Relaxed structures: AgP2VS6

Sheets with different numbers of (100) layers were taken from layered AgP2VS6, stacked as in the bulk. Each sheet stands free in vacuum, and its atoms and in-plane lattice relaxed.

AgP2VS6 (P2/c), spin-polarized, not the ground state, relaxed in rVV10:
{"group": "P2/c", "cell": {"a": 6.713, "b": 10.852, "c": 5.927, "beta": 105.8}, "sites": [["Ag", "2e", 0, 0.0648, 0.25], ["P", "4g", 0.1742, 0.2511, 0.7957], ["S", "4g", 0.2363, 0.4202, 0.9928], ["S", "4g", 0.2402, 0.2715, 0.4803], ["S", "4g", 0.2916, 0.1022, 0.98], ["V", "2e", 0, 0.4308, 0.25]]}

A sheet of AgP2VS6 (P2/c), 1 layer, spin-polarized, not the ground state, relaxed in rVV10:
20
Lattice="5.9267 0 0 0 10.8139 0 0 0 16.7723" pbc="T T F"
S 3.606 1.108 6.481
S 0.642 9.706 6.481
S 0.553 2.921 6.823
S 3.517 7.893 6.823
S 3.442 4.54 6.867
S 0.479 6.274 6.867
P 4.495 2.705 7.26
P 1.532 8.109 7.26
Ag 1.482 0.693 8.386
V 1.482 4.652 8.386
V 4.445 6.162 8.386
Ag 4.445 10.121 8.386
P 4.395 2.705 9.512
P 1.432 8.109 9.512
S 2.41 2.921 9.95
S 5.448 4.54 9.906
S 2.484 6.274 9.906
S 5.373 7.893 9.95
S 5.284 1.108 10.292
S 2.321 9.706 10.292

A sheet of AgP2VS6 (P2/c), 2 layers, spin-polarized, not the ground state, relaxed in rVV10:
40
Lattice="5.9271 0 0 0 10.8322 0 0 0 23.2278" pbc="T T F"
S 3.601 1.125 6.466
S 0.638 9.708 6.466
S 0.552 2.934 6.82
S 3.516 7.899 6.82
S 3.439 4.555 6.867
S 0.476 6.277 6.867
P 4.492 2.719 7.25
P 1.529 8.113 7.25
Ag 1.475 0.697 8.367
V 1.48 4.662 8.392
V 4.443 6.17 8.392
Ag 4.439 10.135 8.367
P 4.395 2.71 9.501
P 1.431 8.123 9.501
S 2.407 2.932 9.935
S 5.449 4.544 9.912
S 2.485 6.288 9.912
S 5.371 7.9 9.935
S 5.274 1.093 10.257
S 2.311 9.739 10.257
S 1.848 1.093 12.971
S 4.812 9.739 12.971
S 4.715 2.932 13.293
S 1.674 4.544 13.316
S 4.638 6.288 13.316
S 1.752 7.9 13.293
P 2.728 2.71 13.727
P 5.692 8.123 13.727
V 5.643 4.662 14.836
V 2.68 6.17 14.836
Ag 5.648 0.697 14.861
Ag 2.684 10.135 14.861
P 2.631 2.719 15.978
P 5.594 8.113 15.978
S 0.643 2.934 16.408
S 3.684 4.555 16.36
S 0.72 6.277 16.36
S 3.607 7.899 16.408
S 3.522 1.125 16.762
S 0.558 9.708 16.762
